Relaxed structures: FeTeSe

The amount of Mn in FeTeSe was varied, by putting it in place of one Fe atom in cells of 24 and 12 atoms. In each cell the atoms and the lattice relaxed.

Mn substituting for Fe in FeTeSe (Pmn21), 12.5% Mn, spin-polarized, relaxed in PBE (GPAW):
24
Lattice="0 5.0521 -6.0492 0 -5.0477 -6.0456 -7.501 5.0499 -0.0018" pbc="T T T"
Te 0 -0.131 -9.885
Fe -5.619 1.335 -9.081
Fe -1.877 1.334 -9.08
Se -3.745 2.676 -8.253
Se 0 2.664 -8.251
Se 0 -2.37 -8.247
Te -1.878 0.134 -6.867
Te -5.616 0.17 -6.873
Te -5.623 5.184 -6.869
Te -1.885 5.22 -6.875
Fe -3.757 -1.327 -6.056
Fe 0 -1.327 -6.052
Fe -3.744 3.723 -6.057
Mn 0 3.698 -6.05
Se -1.878 -2.658 -5.219
Se -5.623 2.391 -5.22
Se -1.889 2.358 -5.216
Se -5.612 7.407 -5.218
Te -3.755 -0.14 -3.838
Te 0 -0.14 -3.836
Te -3.746 4.91 -3.839
Fe -5.624 1.332 -3.032
Fe -1.882 1.333 -3.034
Se -3.756 2.674 -2.205

Mn substituting for Fe in FeTeSe (Pmn21), 25% Mn, spin-polarized, relaxed in PBE (GPAW):
12
Lattice="-3.7446 5.0749 -0.0055 -3.7446 -5.0749 0.0055 -3.7446 -0.0066 6.0673" pbc="T T T"
Se -5.602 -2.697 0.845
Se -5.632 2.378 0.839
Te -7.489 -0.147 2.219
Te -3.745 -0.141 2.217
Fe -5.611 -3.739 3.027
Fe -5.623 1.336 3.022
Se -7.489 -2.391 3.861
Se -7.489 2.678 3.852
Te -9.354 0.155 5.232
Te -5.624 0.155 5.232
Fe -7.489 -1.338 6.061
Mn -7.489 3.706 6.062
